Relaxed structures: CuCr2O4

In CuCr2O4, every Cr atom was replaced by Al, Fe or Co. Each began in the structure of CuCr2O4, and the atoms and the lattice relaxed within its symmetry.

CuFe2O4 (Fd-3m), spin-polarized, relaxed in PBEsol (VASP):
{"group": "Fd-3m", "origin": 2, "cell": {"a": 8.054}, "sites": [["Cu", "8a", 0.125, 0.125, 0.125], ["Fe", "16d", 0, 0, 0.5], ["O", "32e", 0.0136, 0.0136, 0.7364]]}

CuCo2O4 (Fd-3m), spin-polarized, relaxed in PBEsol (VASP):
{"group": "Fd-3m", "origin": 2, "cell": {"a": 8.006}, "sites": [["Co", "16d", 0, 0, 0.5], ["Cu", "8a", 0.125, 0.125, 0.125], ["O", "32e", 0.0146, 0.0146, 0.7354]]}

CuAl2O4 (Fd-3m), held on the lattice of CuCr2O4, spin-polarized, relaxed in PBEsol (VASP):
{"group": "Fd-3m", "origin": 2, "cell": {"a": 8.25}, "sites": [["Al", "16d", 0, 0, 0.5], ["Cu", "8a", 0.125, 0.125, 0.125], ["O", "32e", 0.0149, 0.0149, 0.7351]]}
